Relaxed structures: Bi3S3O2

In Bi3S3O2, every O atom was replaced by Se or Te. Each began in the structure of Bi3S3O2, and the atoms and the lattice relaxed within its symmetry.

Bi3S3Se2 (I4/mmm), unstable to distortion according to a learned potential, relaxed in rVV10 (our DFT code):
{"group": "I4/mmm", "cell": {"a": 4.354, "c": 44.564}, "sites": [["Bi", "4e", 0, 0, 0.048], ["Bi", "4e", 0, 0, 0.2158], ["Bi", "4e", 0, 0, 0.3542], ["S", "4e", 0, 0, 0.1571], ["S", "4e", 0, 0, 0.2886], ["S", "4e", 0, 0, 0.4764], ["Se", "8g", 0, 0.5, 0.0919]]}

Bi3S3Se2 (I4/mmm), unstable to distortion according to a learned potential, relaxed in HSE06+D3(BJ) (our DFT code) (doubtful: this method may have relaxed the cell to another structure than the given one):
{"group": "I4/mmm", "cell": {"a": 4.318, "c": 41.939}, "sites": [["Bi", "4e", 0, 0, 0.0485], ["Bi", "4e", 0, 0, 0.2136], ["Bi", "4e", 0, 0, 0.3639], ["S", "4e", 0, 0, 0.1533], ["S", "4e", 0, 0, 0.2882], ["S", "4e", 0, 0, 0.4754], ["Se", "8g", 0, 0.5, 0.0908]]}

Bi3S3Se2 (I4/mmm), unstable to distortion according to a learned potential, relaxed in LDA (SIESTA) (doubtful: it relaxed to a cell whose proportions differ from the given one's by over 8%):
{"group": "I4/mmm", "cell": {"a": 4.105, "c": 45.405}, "sites": [["Bi", "4e", 0, 0, 0.0332], ["Bi", "4e", 0, 0, 0.217], ["Bi", "4e", 0, 0, 0.3566], ["S", "4e", 0, 0, 0.1591], ["S", "4e", 0, 0, 0.2856], ["S", "4e", 0, 0, 0.4762], ["Se", "8g", 0, 0.5, 0.0935]]}

Bi3S3Te2 (I4/mmm), unstable to distortion according to a learned potential, relaxed in rVV10 (our DFT code):
{"group": "I4/mmm", "cell": {"a": 4.354, "c": 47.778}, "sites": [["Bi", "4e", 0, 0, 0.0315], ["Bi", "4e", 0, 0, 0.218], ["Bi", "4e", 0, 0, 0.3466], ["S", "4e", 0, 0, 0.1631], ["S", "4e", 0, 0, 0.2857], ["S", "4e", 0, 0, 0.4775], ["Te", "8g", 0, 0.5, 0.096]]}

Bi3S3Te2 (I4/mmm), unstable to distortion according to a learned potential, relaxed in HSE06+D3(BJ) (our DFT code):
{"group": "I4/mmm", "cell": {"a": 4.203, "c": 45.604}, "sites": [["Bi", "4e", 0, 0, 0.0319], ["Bi", "4e", 0, 0, 0.2179], ["Bi", "4e", 0, 0, 0.3478], ["S", "4e", 0, 0, 0.1617], ["S", "4e", 0, 0, 0.2862], ["S", "4e", 0, 0, 0.4771], ["Te", "8g", 0, 0.5, 0.0953]]}
